Monoclinic WMo3O12 from first principles

The starting structure is that of MoO3 (P2_1/m), with 1/4 of the Mo replaced by W in one ordered arrangement.

Method
VASP relaxed the cell in rev-vdW-DF2, with PBE PAW potentials (O, Mo_sv, W_sv), a 520 eV cutoff, Gaussian smearing of 0.02 eV. That geometry also served for the hybrid HSE06@PBE (GPAW) and r2SCAN (GPAW).

Computing times, on virtual CPUs of a shared server
Method | k-points | One run
rev-vdW-DF2 (VASP) | 4×4×7 | not given
r2SCAN (GPAW) | 4×4×7 | 14 min on 8 CPUs
HSE06@PBE (GPAW) | 2×2×4 | 6.9 min on 4 CPUs
One run is the wall time to compute the 16-atom cell from scratch, at fixed geometry with those k-points, plus any analysis of its bands, orbitals and charges, which differs between methods.

Spin-orbit coupling is left out of the properties listed below, though the crystal holds W.

Structure
The crystal is monoclinic (Cm). Its primitive cell in extended XYZ format, in Å:
16
Lattice="7.2813 -3.721 -0.0065 7.2813 3.721 -0.0065 -0.8949 0 3.7628" pbc="T T T"
O 6.633 0 0.347
O 3.391 1.859 3.411
O 5.925 1.868 2.093
O 4.122 0 1.674
O 8.071 0 2.709
O 9.262 -1.889 1.03
O 13.909 0 0.35
O 3.391 -1.859 3.411
O 5.925 -1.868 2.093
O 11.366 0 1.663
O 0.757 0 2.734
O 9.262 1.889 1.03
Mo 3.641 1.861 1.297
Mo 13.658 0 2.465
Mo 3.641 -1.861 1.297
W 6.385 0 2.396

Mo has 5 O at 1.68 to 2.13 Å; W has 5 O at 1.71 to 2.06 Å.

Stability
At 0 K, rev-vdW-DF2 finds no imaginary vibration at the zone centre.

Properties
Band gap (eV): rev-vdW-DF2 gives 1.55, HSE06@PBE gives 3.14, r2SCAN gives 1.82
Formation energy (eV/atom): rev-vdW-DF2 gives −2.115
Volume per atom (Å³): rev-vdW-DF2 gives 12.74
Harmonic-mean hole mass (m_e): r2SCAN gives 1.76
Highest TO phonon at Γ (cm⁻¹): rev-vdW-DF2 gives 1008

In rev-vdW-DF2 the gap is indirect; the valence edge is mainly O p; the conduction edge is mainly Mo d and O p.